Relaxed structures: Zr3NbAl12

In Zr3NbAl12, one Al atom in 24 (site 2 of 8) was replaced by Zn, Ge or Sn. All runs used one cell of 32 atoms, in which the atoms and the lattice relaxed.

Zr3NbAl12 (P4mm), relaxed in BEEF-vdW (VASP):
{"group": "P4mm", "cell": {"a": 3.986, "c": 17.16}, "sites": [["Al", "1a", 0, 0, 0.2509], ["Al", "1a", 0, 0, 0.4989], ["Al", "1b", 0.5, 0.5, 0.0026], ["Al", "1b", 0.5, 0.5, 0.7517], ["Al", "2c", 0, 0.5, 0.1303], ["Al", "2c", 0, 0.5, 0.3737], ["Al", "2c", 0, 0.5, 0.6257], ["Al", "2c", 0, 0.5, 0.8785], ["Nb", "1b", 0.5, 0.5, 0.258], ["Zr", "1a", 0, 0, 0.7581], ["Zr", "1a", 0, 0, 0], ["Zr", "1b", 0.5, 0.5, 0.4938]]}

Zr3NbAl12 (P4mm), relaxed in r2SCAN+D3(BJ)-ATM (our DFT code):
{"group": "P4mm", "cell": {"a": 3.957, "c": 17.006}, "sites": [["Al", "1a", 0, 0, 0.2505], ["Al", "1a", 0, 0, 0.4992], ["Al", "1b", 0.5, 0.5, 0.0029], ["Al", "1b", 0.5, 0.5, 0.7513], ["Al", "2c", 0, 0.5, 0.1304], ["Al", "2c", 0, 0.5, 0.3737], ["Al", "2c", 0, 0.5, 0.6256], ["Al", "2c", 0, 0.5, 0.8784], ["Nb", "1b", 0.5, 0.5, 0.2581], ["Zr", "1a", 0, 0, 0.7582], ["Zr", "1a", 0, 0, 0], ["Zr", "1b", 0.5, 0.5, 0.4937]]}

Zr3NbAl12 (P4mm), relaxed in HSE06 (our DFT code):
{"group": "P4mm", "cell": {"a": 3.969, "c": 17.094}, "sites": [["Al", "1a", 0, 0, 0.2505], ["Al", "1a", 0, 0, 0.4989], ["Al", "1b", 0.5, 0.5, 0.0023], ["Al", "1b", 0.5, 0.5, 0.7519], ["Al", "2c", 0, 0.5, 0.1303], ["Al", "2c", 0, 0.5, 0.3739], ["Al", "2c", 0, 0.5, 0.6256], ["Al", "2c", 0, 0.5, 0.8785], ["Nb", "1b", 0.5, 0.5, 0.2585], ["Zr", "1a", 0, 0, 0.7585], ["Zr", "1a", 0, 0, 0.9999], ["Zr", "1b", 0.5, 0.5, 0.4933]]}

Zn substituting for Al (site 2 of 8) in Zr3NbAl12 (P4mm), 1 in 24, relaxed in r2SCAN (our DFT code):
{"group": "I4mm", "cell": {"a": 5.619, "c": 34.09}, "sites": [["Al", "2a", 0, 0, 0.2493], ["Al", "2a", 0, 0, 0.625], ["Al", "2a", 0, 0, 0.7489], ["Al", "4b", 0, 0.5, 0.0023], ["Al", "4b", 0, 0.5, 0.3757], ["Al", "8c", 0.2485, 0.2485, 0.0659], ["Al", "8c", 0.2498, 0.2498, 0.6861], ["Al", "8c", 0.2499, 0.2499, 0.4393], ["Al", "8c", 0.25, 0.25, 0.8125], ["Nb", "4b", 0, 0.5, 0.1292], ["Zn", "2a", 0, 0, 0.1267], ["Zr", "2a", 0, 0, 0.3791], ["Zr", "2a", 0, 0, 0.4998], ["Zr", "2a", 0, 0, 0.8791], ["Zr", "2a", 0, 0, 0.9999], ["Zr", "4b", 0, 0.5, 0.2463]]}

Zn substituting for Al (site 2 of 8) in Zr3NbAl12 (P4mm), 1 in 24, relaxed in PBEsol (our DFT code):
{"group": "I4mm", "cell": {"a": 5.598, "c": 34.0}, "sites": [["Al", "2a", 0, 0, 0.2493], ["Al", "2a", 0, 0, 0.6251], ["Al", "2a", 0, 0, 0.7489], ["Al", "4b", 0, 0.5, 0.0022], ["Al", "4b", 0, 0.5, 0.3758], ["Al", "8c", 0.2483, 0.2483, 0.0659], ["Al", "8c", 0.2497, 0.2497, 0.1861], ["Al", "8c", 0.2499, 0.2499, 0.8125], ["Al", "8c", 0.2499, 0.2499, 0.4393], ["Nb", "4b", 0, 0.5, 0.1292], ["Zn", "2a", 0, 0, 0.1269], ["Zr", "2a", 0, 0, 0.3791], ["Zr", "2a", 0, 0, 0.4998], ["Zr", "2a", 0, 0, 0.8791], ["Zr", "2a", 0, 0, 0.9998], ["Zr", "4b", 0, 0.5, 0.2463]]}

Zn substituting for Al (site 2 of 8) in Zr3NbAl12 (P4mm), 1 in 24, relaxed in BEEF-vdW (VASP):
{"group": "I4mm", "cell": {"a": 5.641, "c": 34.261}, "sites": [["Al", "2a", 0, 0, 0.2493], ["Al", "2a", 0, 0, 0.6252], ["Al", "2a", 0, 0, 0.7489], ["Al", "4b", 0, 0.5, 0.0021], ["Al", "4b", 0, 0.5, 0.3758], ["Al", "8c", 0.2489, 0.2489, 0.0657], ["Al", "8c", 0.2497, 0.2497, 0.6863], ["Al", "8c", 0.25, 0.25, 0.4393], ["Al", "8c", 0.25, 0.25, 0.8126], ["Nb", "4b", 0, 0.5, 0.1292], ["Zn", "2a", 0, 0, 0.1266], ["Zr", "2a", 0, 0, 0.3791], ["Zr", "2a", 0, 0, 0.4998], ["Zr", "2a", 0, 0, 0.879], ["Zr", "2a", 0, 0, 0.9998], ["Zr", "4b", 0, 0.5, 0.2465]]}

Zn substituting for Al (site 2 of 8) in Zr3NbAl12 (P4mm), 1 in 24, relaxed in r2SCAN+D3(BJ)-ATM (our DFT code):
{"group": "I4mm", "cell": {"a": 5.598, "c": 33.944}, "sites": [["Al", "2a", 0, 0, 0.2494], ["Al", "2a", 0, 0, 0.6249], ["Al", "2a", 0, 0, 0.749], ["Al", "4b", 0, 0.5, 0.0024], ["Al", "4b", 0, 0.5, 0.3756], ["Al", "8c", 0.2485, 0.2485, 0.0659], ["Al", "8c", 0.2498, 0.2498, 0.6861], ["Al", "8c", 0.2499, 0.2499, 0.4393], ["Al", "8c", 0.2499, 0.2499, 0.8125], ["Nb", "4b", 0, 0.5, 0.1292], ["Zn", "2a", 0, 0, 0.1267], ["Zr", "2a", 0, 0, 0.3791], ["Zr", "2a", 0, 0, 0.4998], ["Zr", "2a", 0, 0, 0.8791], ["Zr", "2a", 0, 0, 0.9999], ["Zr", "4b", 0, 0.5, 0.2463]]}

Zn substituting for Al (site 2 of 8) in Zr3NbAl12 (P4mm), 1 in 24, relaxed in HSE06 (our DFT code):
{"group": "I4mm", "cell": {"a": 5.617, "c": 34.133}, "sites": [["Al", "2a", 0, 0, 0.249], ["Al", "2a", 0, 0, 0.6252], ["Al", "2a", 0, 0, 0.7487], ["Al", "4b", 0, 0.5, 0.0021], ["Al", "4b", 0, 0.5, 0.3759], ["Al", "8c", 0.2487, 0.2487, 0.0659], ["Al", "8c", 0.2499, 0.2499, 0.4393], ["Al", "8c", 0.25, 0.25, 0.1861], ["Al", "8c", 0.25, 0.25, 0.8125], ["Nb", "4b", 0, 0.5, 0.1294], ["Zn", "2a", 0, 0, 0.1267], ["Zr", "2a", 0, 0, 0.3793], ["Zr", "2a", 0, 0, 0.4997], ["Zr", "2a", 0, 0, 0.8793], ["Zr", "2a", 0, 0, 0.9998], ["Zr", "4b", 0, 0.5, 0.2462]]}

Ge substituting for Al (site 2 of 8) in Zr3NbAl12 (P4mm), 1 in 24, relaxed in r2SCAN (our DFT code):
{"group": "I4mm", "cell": {"a": 5.619, "c": 34.172}, "sites": [["Al", "2a", 0, 0, 0.2488], ["Al", "2a", 0, 0, 0.625], ["Al", "2a", 0, 0, 0.7509], ["Al", "4b", 0, 0.5, 0.0011], ["Al", "4b", 0, 0.5, 0.3755], ["Al", "8c", 0.2495, 0.2495, 0.3127], ["Al", "8c", 0.2496, 0.2496, 0.1869], ["Al", "8c", 0.25, 0.25, 0.9391], ["Al", "8c", 0.25, 0.25, 0.065], ["Ge", "2a", 0, 0, 0.1293], ["Nb", "4b", 0, 0.5, 0.1288], ["Zr", "2a", 0, 0, 0.3789], ["Zr", "2a", 0, 0, 0.4995], ["Zr", "2a", 0, 0, 0.879], ["Zr", "2a", 0, 0, 0.9999], ["Zr", "4b", 0, 0.5, 0.2468]]}

Ge substituting for Al (site 2 of 8) in Zr3NbAl12 (P4mm), 1 in 24, relaxed in PBEsol (our DFT code):
{"group": "I4mm", "cell": {"a": 5.599, "c": 34.078}, "sites": [["Al", "2a", 0, 0, 0.249], ["Al", "2a", 0, 0, 0.6253], ["Al", "2a", 0, 0, 0.7506], ["Al", "4b", 0, 0.5, 0.0011], ["Al", "4b", 0, 0.5, 0.3757], ["Al", "8c", 0.2496, 0.2496, 0.3127], ["Al", "8c", 0.2497, 0.2497, 0.1869], ["Al", "8c", 0.25, 0.25, 0.9391], ["Al", "8c", 0.25, 0.25, 0.0649], ["Ge", "2a", 0, 0, 0.1288], ["Nb", "4b", 0, 0.5, 0.1288], ["Zr", "2a", 0, 0, 0.3788], ["Zr", "2a", 0, 0, 0.4995], ["Zr", "2a", 0, 0, 0.879], ["Zr", "2a", 0, 0, 0.9999], ["Zr", "4b", 0, 0.5, 0.2468]]}

Ge substituting for Al (site 2 of 8) in Zr3NbAl12 (P4mm), 1 in 24, relaxed in BEEF-vdW (VASP):
{"group": "I4mm", "cell": {"a": 5.641, "c": 34.324}, "sites": [["Al", "2a", 0, 0, 0.2489], ["Al", "2a", 0, 0, 0.6254], ["Al", "2a", 0, 0, 0.7507], ["Al", "4b", 0, 0.5, 0.001], ["Al", "4b", 0, 0.5, 0.3757], ["Al", "8c", 0.2496, 0.2496, 0.3128], ["Al", "8c", 0.2496, 0.2496, 0.5648], ["Al", "8c", 0.2499, 0.2499, 0.687], ["Al", "8c", 0.2499, 0.2499, 0.9391], ["Ge", "2a", 0, 0, 0.1287], ["Nb", "4b", 0, 0.5, 0.1288], ["Zr", "2a", 0, 0, 0], ["Zr", "2a", 0, 0, 0.3788], ["Zr", "2a", 0, 0, 0.4995], ["Zr", "2a", 0, 0, 0.8789], ["Zr", "4b", 0, 0.5, 0.2469]]}

Ge substituting for Al (site 2 of 8) in Zr3NbAl12 (P4mm), 1 in 24, relaxed in r2SCAN+D3(BJ)-ATM (our DFT code):
{"group": "I4mm", "cell": {"a": 5.597, "c": 34.026}, "sites": [["Al", "2a", 0, 0, 0.249], ["Al", "2a", 0, 0, 0.625], ["Al", "2a", 0, 0, 0.7509], ["Al", "4b", 0, 0.5, 0.0012], ["Al", "4b", 0, 0.5, 0.3755], ["Al", "8c", 0.2495, 0.2495, 0.3127], ["Al", "8c", 0.2498, 0.2498, 0.1869], ["Al", "8c", 0.25, 0.25, 0.0649], ["Al", "8c", 0.25, 0.25, 0.9391], ["Ge", "2a", 0, 0, 0.1291], ["Nb", "4b", 0, 0.5, 0.1288], ["Zr", "2a", 0, 0, 0.3789], ["Zr", "2a", 0, 0, 0.4995], ["Zr", "2a", 0, 0, 0.879], ["Zr", "2a", 0, 0, 0.9999], ["Zr", "4b", 0, 0.5, 0.2469]]}

Ge substituting for Al (site 2 of 8) in Zr3NbAl12 (P4mm), 1 in 24, relaxed in HSE06 (our DFT code):
{"group": "I4mm", "cell": {"a": 5.617, "c": 34.178}, "sites": [["Al", "2a", 0, 0, 0.2487], ["Al", "2a", 0, 0, 0.6251], ["Al", "2a", 0, 0, 0.7508], ["Al", "4b", 0, 0.5, 0.001], ["Al", "4b", 0, 0.5, 0.3757], ["Al", "8c", 0.2491, 0.2491, 0.1868], ["Al", "8c", 0.2494, 0.2494, 0.3126], ["Al", "8c", 0.2498, 0.2498, 0.0651], ["Al", "8c", 0.25, 0.25, 0.9391], ["Ge", "2a", 0, 0, 0.1294], ["Nb", "4b", 0, 0.5, 0.129], ["Zr", "2a", 0, 0, 0.3789], ["Zr", "2a", 0, 0, 0.4995], ["Zr", "2a", 0, 0, 0.8792], ["Zr", "2a", 0, 0, 0], ["Zr", "4b", 0, 0.5, 0.2465]]}

Sn substituting for Al (site 2 of 8) in Zr3NbAl12 (P4mm), 1 in 24, relaxed in r2SCAN (our DFT code):
{"group": "I4mm", "cell": {"a": 5.652, "c": 34.25}, "sites": [["Al", "2a", 0, 0, 0.2494], ["Al", "2a", 0, 0, 0.6258], ["Al", "2a", 0, 0, 0.7516], ["Al", "4b", 0, 0.5, 0.0003], ["Al", "4b", 0, 0.5, 0.3755], ["Al", "8c", 0.2446, 0.2446, 0.6881], ["Al", "8c", 0.2465, 0.2465, 0.5638], ["Al", "8c", 0.2493, 0.2493, 0.3131], ["Al", "8c", 0.2498, 0.2498, 0.9388], ["Nb", "4b", 0, 0.5, 0.1293], ["Sn", "2a", 0, 0, 0.1267], ["Zr", "2a", 0, 0, 0.3791], ["Zr", "2a", 0, 0, 0.499], ["Zr", "2a", 0, 0, 0.8791], ["Zr", "2a", 0, 0, 0.9995], ["Zr", "4b", 0, 0.5, 0.2475]]}

Sn substituting for Al (site 2 of 8) in Zr3NbAl12 (P4mm), 1 in 24, relaxed in PBEsol (our DFT code):
{"group": "I4mm", "cell": {"a": 5.631, "c": 34.165}, "sites": [["Al", "2a", 0, 0, 0.2495], ["Al", "2a", 0, 0, 0.6258], ["Al", "2a", 0, 0, 0.7515], ["Al", "4b", 0, 0.5, 0.0003], ["Al", "4b", 0, 0.5, 0.3756], ["Al", "8c", 0.2454, 0.2454, 0.6881], ["Al", "8c", 0.2467, 0.2467, 0.5637], ["Al", "8c", 0.2494, 0.2494, 0.3131], ["Al", "8c", 0.2498, 0.2498, 0.9388], ["Nb", "4b", 0, 0.5, 0.1293], ["Sn", "2a", 0, 0, 0.1267], ["Zr", "2a", 0, 0, 0.3791], ["Zr", "2a", 0, 0, 0.4989], ["Zr", "2a", 0, 0, 0.8791], ["Zr", "2a", 0, 0, 0.9994], ["Zr", "4b", 0, 0.5, 0.2475]]}

Sn substituting for Al (site 2 of 8) in Zr3NbAl12 (P4mm), 1 in 24, relaxed in BEEF-vdW (VASP):
{"group": "I4mm", "cell": {"a": 5.675, "c": 34.409}, "sites": [["Al", "2a", 0, 0, 0.2493], ["Al", "2a", 0, 0, 0.6259], ["Al", "2a", 0, 0, 0.7516], ["Al", "4b", 0, 0.5, 0.0002], ["Al", "4b", 0, 0.5, 0.3757], ["Al", "8c", 0.2447, 0.2447, 0.6882], ["Al", "8c", 0.2461, 0.2461, 0.5636], ["Al", "8c", 0.2493, 0.2493, 0.3131], ["Al", "8c", 0.2497, 0.2497, 0.9388], ["Nb", "4b", 0, 0.5, 0.1293], ["Sn", "2a", 0, 0, 0.1265], ["Zr", "2a", 0, 0, 0.379], ["Zr", "2a", 0, 0, 0.499], ["Zr", "2a", 0, 0, 0.879], ["Zr", "2a", 0, 0, 0.9995], ["Zr", "4b", 0, 0.5, 0.2476]]}

Sn substituting for Al (site 2 of 8) in Zr3NbAl12 (P4mm), 1 in 24, relaxed in r2SCAN+D3(BJ)-ATM (our DFT code):
{"group": "I4mm", "cell": {"a": 5.63, "c": 34.11}, "sites": [["Al", "2a", 0, 0, 0.2495], ["Al", "2a", 0, 0, 0.6257], ["Al", "2a", 0, 0, 0.7516], ["Al", "4b", 0, 0.5, 0.0004], ["Al", "4b", 0, 0.5, 0.3754], ["Al", "8c", 0.2447, 0.2447, 0.6882], ["Al", "8c", 0.2466, 0.2466, 0.5637], ["Al", "8c", 0.2493, 0.2493, 0.3131], ["Al", "8c", 0.2498, 0.2498, 0.9387], ["Nb", "4b", 0, 0.5, 0.1293], ["Sn", "2a", 0, 0, 0.1267], ["Zr", "2a", 0, 0, 0.3791], ["Zr", "2a", 0, 0, 0.499], ["Zr", "2a", 0, 0, 0.8791], ["Zr", "2a", 0, 0, 0.9995], ["Zr", "4b", 0, 0.5, 0.2476]]}

Sn substituting for Al (site 2 of 8) in Zr3NbAl12 (P4mm), 1 in 24, relaxed in HSE06 (our DFT code):
{"group": "I4mm", "cell": {"a": 5.647, "c": 34.276}, "sites": [["Al", "2a", 0, 0, 0.2493], ["Al", "2a", 0, 0, 0.6256], ["Al", "2a", 0, 0, 0.7516], ["Al", "4b", 0, 0.5, 0.0001], ["Al", "4b", 0, 0.5, 0.3757], ["Al", "8c", 0.2455, 0.2455, 0.6882], ["Al", "8c", 0.2468, 0.2468, 0.5637], ["Al", "8c", 0.2492, 0.2492, 0.313], ["Al", "8c", 0.2498, 0.2498, 0.9388], ["Nb", "4b", 0, 0.5, 0.1295], ["Sn", "2a", 0, 0, 0.1268], ["Zr", "2a", 0, 0, 0.3792], ["Zr", "2a", 0, 0, 0.499], ["Zr", "2a", 0, 0, 0.8792], ["Zr", "2a", 0, 0, 0.9995], ["Zr", "4b", 0, 0.5, 0.2473]]}
